Orthorhombic NbCoSi from first principles

The starting structure is Materials Project mp-1095573.

VASP relaxed the atoms and the lattice in PBE, with PBE PAW potentials (Si, Co, Nb_pv), a 520 eV cutoff, Gaussian smearing of 0.1 eV and 4×7×4 k-points along the computed cell's own vectors. The spins are collinear and spin–orbit coupling is left out, so no moment has an orbital part. An atom's moment is the part within a sphere round it, so the atoms' moments needn't add up to the cell's.

Computing times, on virtual CPUs of a shared Intel Xeon server
Method | k-points | Work | Runs | Total CPU time
PBE (VASP) | 4×7×4 | 1 cell of 12 atoms, relaxed | 5 | 3 h
A total includes any relaxation, mostly from another method's geometry, and further runs for band edges, spin states, other properties or references, whose cells and meshes can differ.

The PBE formation energy is against the pure elements, each relaxed by the same method, and has no fitted corrections. In a test on known compounds, such values lay typically 0.05 eV per atom from measured enthalpies, and over 0.18 in one case of ten. It doesn't show whether the crystal is stable against other compounds.

The crystal is orthorhombic, Pnma (No. 62), with a = 6.253 Å, b = 3.658 Å, c = 7.072 Å. These and the sites are of the conventional cell, and the computed one has 12 atoms.

Element | Site | Position | Spin moment in PBE (μB)
Si | 4c | 0.2754, 1/4, 0.1180 | 0.00
Co | 4c | 0.1410, 1/4, 0.4375 | 0.00
Nb | 4c | 0.0211, 1/4, 0.8204 | 0.00

Property | Method and value
Net spin moment of the 12-atom cell | PBE gives 0.00 μB
Formation energy | PBE gives −0.732 eV/atom
Volume | PBE gives 13.48 Å³ per atom

In PBE the state given has no atom with a moment of 0.1 μB or more, and no gap or one of under 0.1 eV. Its spins started with sizes of 2.5 μB on Co. The crystal was first relaxed from a start with parallel spins, and two other patterns of signs were then tried at that geometry. Both ended with much the same moments as the first. An order that wasn't tried may lie lower. The relaxation kept the symmetry of the atoms and their starting spins. Any distortions of under 0.02 Å were then averaged out.